Relaxed structures: Hg6STe5

One point defect at a time was put into Hg6STe5: S-on-Hg antisite (site 1 of 6); Te-on-Hg antisite (site 3 of 6). The perfect cell has 36 atoms. Its lattice was held, and the atoms relaxed.

Hg6STe5 (P3m1), relaxed in PBEsol (VASP):
{"group": "P3m1", "cell": {"a": 4.538, "c": 22.217}, "sites": [["Hg", "1a", 0, 0, 0.0078], ["Hg", "1a", 0, 0, 0.493], ["Hg", "1b", "1/3", "2/3", 0.321], ["Hg", "1b", "1/3", "2/3", 0.8362], ["Hg", "1c", "2/3", "1/3", 0.179], ["Hg", "1c", "2/3", "1/3", 0.6645], ["S", "1c", "2/3", "1/3", 0.2938], ["Te", "1a", 0, 0, 0.1337], ["Te", "1a", 0, 0, 0.6194], ["Te", "1b", "1/3", "2/3", 0.4485], ["Te", "1b", "1/3", "2/3", 0.9623], ["Te", "1c", "2/3", "1/3", 0.7908]]}

A neutral S-on-Hg antisite (site 1 of 6) in Hg6STe5 (P3m1), 36-atom cell, spin-polarized, relaxed in PBEsol (VASP):
{"group": "P31m", "cell": {"a": 7.861, "c": 22.217}, "sites": [["Hg", "1a", 0, 0, 0.505], ["Hg", "2b", "1/3", "2/3", 0.0129], ["Hg", "2b", "1/3", "2/3", 0.5084], ["Hg", "3c", 0, 0.3329, 0.6791], ["Hg", "3c", 0, 0.3358, 0.1628], ["Hg", "3c", 0, 0.6295, 0.8205], ["Hg", "3c", 0, 0.664, 0.3357], ["S", "1a", 0, 0, 0.9484], ["S", "3c", 0, 0.6644, 0.7065], ["Te", "1a", 0, 0, 0.3796], ["Te", "1a", 0, 0, 0.8423], ["Te", "2b", "1/3", "2/3", 0.3822], ["Te", "2b", "1/3", "2/3", 0.8766], ["Te", "3c", 0, 0.3043, 0.038], ["Te", "3c", 0, 0.3313, 0.552], ["Te", "3c", 0, 0.6669, 0.2102]]}

A neutral Te-on-Hg antisite (site 3 of 6) in Hg6STe5 (P3m1), 36-atom cell, relaxed in PBEsol (VASP):
{"group": "P31m", "cell": {"a": 7.861, "c": 22.217}, "sites": [["Hg", "1a", 0, 0, 0.1651], ["Hg", "2b", "1/3", "2/3", 0.1631], ["Hg", "2b", "1/3", "2/3", 0.6672], ["Hg", "3c", 0, 0.3311, 0.3334], ["Hg", "3c", 0, 0.3513, 0.8261], ["Hg", "3c", 0, 0.668, 0.9942], ["Hg", "3c", 0, 0.685, 0.5027], ["S", "3c", 0, 0.3422, 0.71], ["Te", "1a", 0, 0, 0.0391], ["Te", "1a", 0, 0, 0.5556], ["Te", "1a", 0, 0, 0.7105], ["Te", "2b", "1/3", "2/3", 0.0372], ["Te", "2b", "1/3", "2/3", 0.5433], ["Te", "3c", 0, 0.3344, 0.2076], ["Te", "3c", 0, 0.6647, 0.3773], ["Te", "3c", 0, 0.6795, 0.8681]]}
